Relaxed structures: LiFeS2

In LiFeS2, every Fe atom was replaced by Ti or Cr. Each began in the structure of LiFeS2, and the atoms and the lattice relaxed within its symmetry.

LiTiS2 (P-3m1), relaxed in LDA (Quantum ESPRESSO):
{"group": "P-3m1", "cell": {"a": 3.349, "c": 6.066}, "sites": [["Li", "1b", 0, 0, 0.5], ["S", "2d", "1/3", "2/3", 0.7594], ["Ti", "1a", 0, 0, 0]]}
